Relaxed structures: In3GaP2As2

One point defect at a time was put into In3GaP2As2: As vacancy (next to 1 Ga and 3 In); In vacancy (next to 4 P); Ga interstitial. The perfect cell has 32 atoms. Its lattice was held, and the atoms relaxed.

In3GaP2As2 (P3m1), relaxed in PBEsol (VASP):
{"group": "P3m1", "cell": {"a": 4.147, "c": 13.663}, "sites": [["As", "1b", "1/3", "2/3", 0.1796], ["As", "1c", "2/3", "1/3", 0.944], ["Ga", "1b", "1/3", "2/3", 0.9996], ["In", "1b", "1/3", "2/3", 0.5007], ["In", "1c", "2/3", "1/3", 0.2517], ["In", "1c", "2/3", "1/3", 0.7503], ["P", "1b", "1/3", "2/3", 0.6873], ["P", "1c", "2/3", "1/3", 0.4378]]}

A neutral As vacancy (next to 1 Ga and 3 In) in In3GaP2As2 (P3m1), 32-atom cell, spin-polarized, relaxed in PBEsol (VASP):
{"group": "P3m1", "cell": {"a": 8.293, "c": 13.663}, "sites": [["As", "1c", "2/3", "1/3", 0.944], ["As", "3d", 0.0104, 0.5052, 0.1862], ["As", "3d", 0.1709, 0.3418, 0.948], ["Ga", "1a", 0, 0, 0.9657], ["Ga", "3d", 0.5036, 0.0073, 0.0075], ["In", "1a", 0, 0, 0.507], ["In", "1c", "2/3", "1/3", 0.2462], ["In", "1c", "2/3", "1/3", 0.7495], ["In", "3d", 0.1429, 0.2858, 0.2482], ["In", "3d", 0.1685, 0.3371, 0.7513], ["In", "3d", 0.5001, 0.0003, 0.497], ["P", "1a", 0, 0, 0.6938], ["P", "1c", "2/3", "1/3", 0.435], ["P", "3d", 0.1645, 0.3291, 0.4368], ["P", "3d", 0.5001, 0.0002, 0.6861]]}

A neutral In vacancy (next to 4 P) in In3GaP2As2 (P3m1), 32-atom cell, relaxed in PBEsol (VASP):
{"group": "P3m1", "cell": {"a": 8.293, "c": 13.663}, "sites": [["As", "1a", 0, 0, 0.181], ["As", "1c", "2/3", "1/3", 0.9421], ["As", "3d", 0.0031, 0.5016, 0.1811], ["As", "3d", 0.1659, 0.3318, 0.9418], ["Ga", "1a", 0, 0, 0.0003], ["Ga", "3d", 0.0002, 0.5001, 0.999], ["In", "1c", "2/3", "1/3", 0.2547], ["In", "1c", "2/3", "1/3", 0.7448], ["In", "3d", 0.0091, 0.5045, 0.4967], ["In", "3d", 0.1606, 0.3212, 0.7439], ["In", "3d", 0.1663, 0.3326, 0.2627], ["P", "1a", 0, 0, 0.6668], ["P", "1c", "2/3", "1/3", 0.4404], ["P", "3d", 0.0021, 0.5011, 0.6859], ["P", "3d", 0.152, 0.3041, 0.4465]]}

A neutral Ga interstitial in In3GaP2As2 (P3m1), 32-atom cell, relaxed in PBEsol (VASP):
{"group": "P3m1", "cell": {"a": 8.293, "c": 13.663}, "sites": [["As", "1a", 0, 0, 0.9413], ["As", "1b", "1/3", "2/3", 0.1879], ["As", "3d", 0.0113, 0.5057, 0.9456], ["As", "3d", 0.3319, 0.166, 0.1781], ["Ga", "1b", "1/3", "2/3", 0.0114], ["Ga", "1c", "2/3", "1/3", 0.8649], ["Ga", "3d", 0.3269, 0.1634, 0.9985], ["In", "1a", 0, 0, 0.2515], ["In", "1a", 0, 0, 0.7483], ["In", "1b", "1/3", "2/3", 0.4918], ["In", "3d", 0.0093, 0.5047, 0.7474], ["In", "3d", 0.3326, 0.1663, 0.501], ["In", "3d", 0.5026, 0.0052, 0.251], ["P", "1a", 0, 0, 0.4375], ["P", "1b", "1/3", "2/3", 0.6785], ["P", "3d", 0.3338, 0.1669, 0.6877], ["P", "3d", 0.5017, 0.0033, 0.4367]]}
